Relaxed structures: SnSiO4

In SnSiO4, a fraction x of the Si atoms was replaced by Ti. Every composition used one cell of 12 atoms with 2 of these sites, and the atoms and the lattice relaxed.

SnTiO4 (Cmmm), relaxed in PBE (VASP):
{"group": "Cmmm", "cell": {"a": 6.706, "b": 6.731, "c": 3.098}, "sites": [["O", "4h", 0.2037, 0, 0.5], ["O", "4i", 0, 0.3144, 0], ["Sn", "2a", 0, 0, 0], ["Ti", "2c", 0, 0.5, 0.5]]}
